Relaxed structures: Sb2S3

In Sb2S3, one Sb atom in 16 (3-fold site) was replaced by V, Cr or Pd. All runs used one cell of 40 atoms, in which the atoms and the lattice relaxed.

Sb2S3 (Pnma), relaxed in r2SCAN+rVV10:
{"group": "Pnma", "cell": {"a": 11.47, "b": 3.84, "c": 11.207}, "sites": [["S", "4c", 0.0496, 0.75, 0.6225], ["S", "4c", 0.1241, 0.25, 0.0609], ["S", "4c", 0.2048, 0.75, 0.3092], ["Sb", "4c", 0.029, 0.75, 0.1735], ["Sb", "4c", 0.1476, 0.25, 0.4653]]}

V substituting for Sb (3-fold site) in Sb2S3 (Pnma), 1 in 16, spin-polarized, relaxed in r2SCAN+rVV10:
40
Lattice="7.7061 0 0 0 -11.572 -0.0061 -3.8531 -0.0061 -10.7893" pbc="T T T"
Sb 0 -10.333 -10.747
Sb 3.853 -10.461 -10.628
S 0 -4.381 -10.508
S 3.853 -4.391 -10.526
S 3.853 -8.092 -10.023
S 0 -8.08 -9.814
Sb -1.93 -3.248 -9.287
Sb 1.93 -3.248 -9.287
S -1.999 -11.003 -9.007
S 1.999 -11.003 -9.007
S -1.929 -5.319 -7.798
S 1.929 -5.319 -7.798
Sb -1.95 -8.808 -7.399
Sb 1.95 -8.808 -7.399
S 0 -2.402 -7.097
S 3.853 -2.402 -7.094
S 0 -10.103 -6.455
Sb 0 -4.672 -6.088
Sb 3.853 -4.663 -6.064
S 3.853 -9.89 -6.002
Sb 1.93 -1.206 -5.37
Sb 5.777 -1.206 -5.37
S 1.96 -7.361 -5.09
S 5.746 -7.361 -5.09
S 1.929 -3.456 -4.362
S 5.777 -3.456 -4.362
Sb 0 -8.447 -3.913
V 3.853 -8.379 -3.795
S 0 -0.527 -3.668
S 3.853 -0.554 -3.648
S 0 -6.305 -2.557
S 3.853 -6.273 -2.649
Sb 0 -2.595 -2.173
Sb 3.853 -2.637 -2.179
S 2.174 -9.164 -2.039
S 5.532 -9.164 -2.039
Sb 1.973 -6.943 -0.915
Sb 5.733 -6.943 -0.915
S 1.935 -1.483 -0.944
S 5.771 -1.483 -0.944

V substituting for Sb (3-fold site) in Sb2S3 (Pnma), 1 in 16, spin-polarized, relaxed in rVV10:
40
Lattice="7.8598 0 0 0 -11.6292 -0.0188 -3.9299 -0.018 -10.8788" pbc="T T T"
Sb 0 -10.431 -10.839
Sb 3.93 -10.546 -10.722
S 0 -4.434 -10.616
S 3.93 -4.435 -10.638
S 3.93 -8.143 -10.054
S 0 -8.135 -9.866
Sb -1.967 -3.264 -9.373
Sb 1.967 -3.264 -9.373
S -2.043 -11.121 -9.08
S 2.043 -11.121 -9.08
S -1.97 -5.404 -7.872
S 1.97 -5.404 -7.872
Sb -1.985 -8.846 -7.505
Sb 1.985 -8.846 -7.505
S 0 -2.411 -7.19
S 3.93 -2.408 -7.19
S 0 -10.158 -6.506
Sb 0 -4.724 -6.145
Sb 3.93 -4.716 -6.129
S 3.93 -9.918 -6.035
Sb 1.969 -1.184 -5.412
Sb 5.891 -1.184 -5.412
S 2.015 -7.389 -5.128
S 5.845 -7.389 -5.128
S 1.964 -3.482 -4.378
S 5.895 -3.482 -4.378
Sb 0 -8.515 -3.964
V 3.93 -8.432 -3.859
S 0 -0.476 -3.698
S 3.93 -0.514 -3.676
S 3.93 -6.294 -2.688
S 0 -6.307 -2.585
Sb 3.93 -2.662 -2.201
Sb 0 -2.612 -2.19
S 2.236 -9.226 -2.089
S 5.624 -9.226 -2.089
Sb 2.013 -6.96 -0.935
Sb 5.847 -6.96 -0.935
S 1.977 -1.472 -0.939
S 5.883 -1.472 -0.939

Cr substituting for Sb (3-fold site) in Sb2S3 (Pnma), 1 in 16, spin-polarized, relaxed in r2SCAN+rVV10:
40
Lattice="7.6458 0 0 0 -11.6434 -0.0112 -3.8229 -0.0104 -10.8857" pbc="T T T"
Sb 3.823 -10.563 -10.723
Sb 0 -10.448 -10.721
S 0 -4.428 -10.615
S 3.823 -4.432 -10.643
S 3.823 -8.191 -10.163
S 0 -8.138 -9.95
Sb -1.916 -3.291 -9.393
Sb 1.916 -3.291 -9.393
S -1.969 -11.091 -9.089
S 1.969 -11.091 -9.089
S -1.917 -5.351 -7.89
S 1.917 -5.351 -7.89
Sb -1.963 -8.834 -7.346
Sb 1.963 -8.834 -7.346
S 0 -2.43 -7.174
S 3.823 -2.42 -7.171
S 0 -10.165 -6.504
Sb 0 -4.687 -6.157
Sb 3.823 -4.692 -6.158
S 3.823 -10.037 -6.05
Sb 1.918 -1.24 -5.426
Sb 5.728 -1.24 -5.426
S 2.002 -7.375 -5.151
S 5.644 -7.375 -5.151
S 1.905 -3.49 -4.425
S 5.741 -3.49 -4.425
Sb 0 -8.474 -3.862
Cr 3.823 -8.29 -3.79
S 3.823 -0.598 -3.695
S 0 -0.548 -3.709
S 0 -6.317 -2.596
S 3.823 -6.277 -2.623
Sb 3.823 -2.663 -2.217
Sb 0 -2.61 -2.215
S 2.154 -9.158 -2.148
S 5.492 -9.158 -2.148
S 1.925 -1.509 -0.969
S 5.72 -1.509 -0.969
Sb 1.954 -7.001 -0.901
Sb 5.692 -7.001 -0.901

Cr substituting for Sb (3-fold site) in Sb2S3 (Pnma), 1 in 16, spin-polarized, relaxed in rVV10:
40
Lattice="7.8094 0 0 0 -11.6855 -0.0152 -3.9047 -0.0141 -10.9408" pbc="T T T"
Sb 3.905 -10.626 -10.775
Sb 0 -10.513 -10.807
S 0 -4.46 -10.69
S 3.905 -4.456 -10.721
S 3.905 -8.221 -10.132
S 0 -8.18 -9.945
Sb -1.956 -3.287 -9.444
Sb 1.956 -3.287 -9.444
S -2.013 -11.19 -9.126
S 2.013 -11.19 -9.126
S -1.958 -5.426 -7.942
S 1.958 -5.426 -7.942
Sb -1.999 -8.871 -7.446
Sb 1.999 -8.871 -7.446
S 0 -2.43 -7.247
S 3.905 -2.418 -7.249
S 0 -10.2 -6.52
Sb 0 -4.732 -6.197
Sb 3.905 -4.739 -6.202
S 3.905 -10.046 -6.058
Sb 1.961 -1.207 -5.448
Sb 5.848 -1.207 -5.448
S 2.061 -7.386 -5.171
S 5.749 -7.386 -5.171
S 1.944 -3.507 -4.424
S 5.866 -3.507 -4.424
Sb 0 -8.518 -3.908
Cr 3.905 -8.324 -3.838
S 0 -0.486 -3.727
S 3.905 -0.548 -3.706
S 0 -6.312 -2.595
S 3.905 -6.297 -2.636
S 2.216 -9.221 -2.169
S 5.594 -9.221 -2.169
Sb 3.905 -2.684 -2.229
Sb 0 -2.622 -2.224
S 1.969 -1.488 -0.959
S 5.84 -1.488 -0.959
Sb 1.994 -7.014 -0.898
Sb 5.815 -7.014 -0.898

Pd substituting for Sb (3-fold site) in Sb2S3 (Pnma), 1 in 16, spin-polarized, relaxed in r2SCAN+rVV10:
40
Lattice="7.7792 0 0 0 -11.4129 0.0341 -3.8896 0.0339 -10.9143" pbc="T T T"
Sb 3.89 -10.25 -10.715
S 0 -4.272 -10.595
S 3.89 -4.264 -10.585
S 0 -7.945 -9.811
S 3.89 -7.932 -9.84
Sb -1.937 -3.143 -9.373
Sb 1.937 -3.143 -9.373
S -2.037 -10.854 -8.981
S 2.037 -10.854 -8.981
S -1.941 -5.204 -7.869
S 1.941 -5.204 -7.869
Sb -1.905 -8.719 -7.697
Sb 1.905 -8.719 -7.697
S 3.89 -2.295 -7.157
S 0 -2.268 -7.146
S 0 -9.972 -6.454
Sb 0 -4.55 -6.16
Sb 3.89 -4.552 -6.16
S 3.89 -9.404 -6.142
Sb 1.943 -1.144 -5.402
Sb 5.836 -1.144 -5.402
S -1.697 -7.167 -5.133
S 1.697 -7.167 -5.133
Pd 3.89 -7.636 -4.6
S 1.96 -3.41 -4.419
S 5.82 -3.41 -4.419
Sb 0 -8.568 -4.054
S 0 -0.547 -3.685
S 3.89 -0.495 -3.678
S 3.89 -6.288 -2.634
S 0 -6.375 -2.477
Sb 0 -2.597 -2.162
Sb 3.89 -2.574 -2.228
S 2.029 -9.254 -1.63
S 5.75 -9.254 -1.63
S 1.94 -1.47 -0.961
S 5.839 -1.47 -0.961
Sb 1.985 -6.926 -0.894
Sb 5.794 -6.926 -0.894
Sb 3.89 -10.207 0.004

Pd substituting for Sb (3-fold site) in Sb2S3 (Pnma), 1 in 16, spin-polarized, relaxed in rVV10:
40
Lattice="7.932 0 0 0 -11.4716 0.0373 -3.966 0.0367 -11.0333" pbc="T T T"
Sb 3.966 -10.316 -10.849
S 0 -4.31 -10.732
S 3.966 -4.301 -10.714
S 0 -7.974 -9.904
S 3.966 -7.962 -9.919
Sb -1.974 -3.148 -9.483
Sb 1.974 -3.148 -9.483
S -2.069 -10.955 -9.083
S 2.069 -10.955 -9.083
S -1.982 -5.279 -7.961
S 1.982 -5.279 -7.961
Sb -1.948 -8.768 -7.788
Sb 1.948 -8.768 -7.788
S 0 -2.27 -7.256
S 3.966 -2.279 -7.269
S 0 -10.045 -6.5
S 3.966 -9.457 -6.185
Sb 0 -4.596 -6.241
Sb 3.966 -4.586 -6.249
Sb 1.981 -1.124 -5.451
Sb 5.951 -1.124 -5.451
S -1.725 -7.191 -5.165
S 1.725 -7.191 -5.165
Pd 3.966 -7.629 -4.645
S 1.995 -3.437 -4.442
S 5.937 -3.437 -4.442
Sb 0 -8.649 -4.077
S 0 -0.512 -3.713
S 3.966 -0.444 -3.717
S 3.966 -6.256 -2.655
S 0 -6.35 -2.503
Sb 3.966 -2.594 -2.262
Sb 0 -2.634 -2.182
S 2.061 -9.307 -1.665
S 5.871 -9.307 -1.665
S 1.977 -1.472 -0.954
S 5.955 -1.472 -0.954
Sb 2.018 -6.937 -0.902
Sb 5.914 -6.937 -0.902
Sb 3.966 -10.286 0.01
